Relaxed structures: Hg2Zn3S2Se3

In Hg2Zn3S2Se3, every Zn atom was replaced by Be, Mg or Cd. Each began in the structure of Hg2Zn3S2Se3, and the atoms and the lattice relaxed within its symmetry.

Hg2Zn3S2Se3 (R3m), relaxed in AM05 (SIESTA):
{"group": "R3m", "cell": {"a": 4.086, "c": 50.741}, "sites": [["Hg", "3a", 0, 0, 0.1992], ["Hg", "3a", 0, 0, 0.797], ["S", "3a", 0, 0, 0.1495], ["S", "3a", 0, 0, 0.3486], ["Se", "3a", 0, 0, 0.5558], ["Se", "3a", 0, 0, 0.7444], ["Se", "3a", 0, 0, 0.9536], ["Zn", "3a", 0, 0, 0.0024], ["Zn", "3a", 0, 0, 0.3948], ["Zn", "3a", 0, 0, 0.6046]]}

Hg2Cd3S2Se3 (R3m), relaxed in AM05 (SIESTA):
{"group": "R3m", "cell": {"a": 4.289, "c": 52.593}, "sites": [["Cd", "3a", 0, 0, 0.3993], ["Cd", "3a", 0, 0, 0.6018], ["Cd", "3a", 0, 0, 0.9976], ["Hg", "3a", 0, 0, 0.1992], ["Hg", "3a", 0, 0, 0.8022], ["S", "3a", 0, 0, 0.6501], ["S", "3a", 0, 0, 0.8509], ["Se", "3a", 0, 0, 0.0483], ["Se", "3a", 0, 0, 0.2505], ["Se", "3a", 0, 0, 0.45]]}

Hg2Cd3S2Se3 (Cm), held on the lattice of Hg2Zn3S2Se3, relaxed in PBEsol (VASP):
{"group": "Cm", "cell": {"a": 6.99, "b": 4.035, "c": 16.882, "beta": 97.94}, "sites": [["Cd", "2a", 0.1059, 0.5, 0.806], ["Cd", "2a", 0.3985, 0, 0.1989], ["Cd", "2a", 0.4973, 0.5, 0.9926], ["Hg", "2a", 0.1947, 0, 0.5982], ["Hg", "2a", 0.3049, 0.5, 0.4083], ["S", "2a", 0.1499, 0.5, 0.9505], ["S", "2a", 0.347, 0.5, 0.5531], ["Se", "2a", 0.0468, 0, 0.1434], ["Se", "2a", 0.2539, 0, 0.7503], ["Se", "2a", 0.4512, 0, 0.3487]]}
